Tetragonal AgInSnO4 from first principles

This crystal was built from AgAlGeO4 (I-4) by replacing Al by Sc, then replacing Ge by Sn, then replacing Sc by In.

We optimised the atoms and lattice with plane-wave r2SCAN in our DFT code, keeping the symmetry. We then ran the hybrid DD-RSH-CAM+SOC (our DFT code) on the result. For comparison we relaxed it with the hybrid HSE06 (VASP) and PBEsol (our DFT code).

Computing times, on virtual CPUs of a shared AMD EPYC server
Method | k-points | One run
r2SCAN (our DFT code) | 7×7×7 | 67 s on 1 CPU
PBEsol (our DFT code) | 7×7×7 | 47 s on 1 CPU
r2SCAN+D3(BJ) (our DFT code) | 7×7×7 | 36 s on 1 CPU
DD-RSH-CAM+SOC (our DFT code) | 4×4×4 | 4.6 min on 4 CPUs
HSE06 (VASP) | 3×3×3 | not given
One run is the wall time to compute the 7-atom cell from scratch, at fixed geometry with those k-points, plus any analysis of its bands, orbitals and charges, which differs between methods. One run of DD-RSH-CAM+SOC (our DFT code) leaves out the run for its permittivity. Semilocal runs correct the energies, forces and stresses of HSE06 (VASP) for a coarse k-mesh, and a single run's time leaves them out.

DD-RSH-CAM is a range-separated dielectric-dependent hybrid on PBE, with full exact exchange at short range and a share 1/ε∞ at long range. Its range is here the published mean, and isn't fitted. By the cell's electronic permittivity in r2SCAN, 1/ε∞ is 24.0%. The HSE06 k-mesh is coarse, which can put its gap about 0.05 eV off.

Tetragonal, I-4 (No. 82), with a = 5.466 Å, c = 8.527 Å
O 8g (0.317, 0.232, 0.121)
In 2b (0, 0, 1/2)
Sn 2d (1/2, 0, 1/4)
Ag 2a (0, 0, 0)

In has 4 O at 2.05 Å; Ag has 4 O at 2.38 Å; Sn has 4 O at 1.95 Å.

Band gap (eV): r2SCAN gives 0.59, HSE06 gives 1.92, PBEsol gives 0.07, DD-RSH-CAM+SOC gives 3.17
Formation energy (eV/atom): r2SCAN gives −1.174, HSE06 gives −1.109, PBEsol gives −1.035
Volume per atom (Å³): r2SCAN gives 18.20, HSE06 gives 18.65, PBEsol gives 17.99
Bulk modulus (GPa): PBEsol gives 48
Harmonic-mean electron mass (m_e): r2SCAN gives 0.265, HSE06 gives 0.314
Harmonic-mean hole mass (m_e): r2SCAN gives 3.55, HSE06 gives 3.82
Shear modulus (GPa): PBEsol gives 7
Highest TO phonon at Γ (cm⁻¹): r2SCAN gives 719, HSE06 gives 742, PBEsol gives 685

In r2SCAN the gap is indirect; the valence edge is mainly Ag d and O p. VdW-DF3-opt1 in the program Quantum ESPRESSO has no result, as it relaxes the crystal to another structure. Local-orbital PBEsol in the program SIESTA has no result, as it relaxes the crystal to another structure.

At 0 K, r2SCAN finds no imaginary vibration at the zone centre.